Relaxed structures: RhNiAl2

In RhNiAl2, every Ni atom was replaced by Co or Pt. Each began in the structure of RhNiAl2, and the atoms and the lattice relaxed within its symmetry.

RhPtAl2 (P4/mmm), held on the lattice of RhNiAl2, relaxed in PBEsol (VASP):
{"group": "P4/mmm", "cell": {"a": 2.931, "c": 5.81}, "sites": [["Al", "2h", 0.5, 0.5, 0.2576], ["Pt", "1a", 0, 0, 0], ["Rh", "1b", 0, 0, 0.5]]}
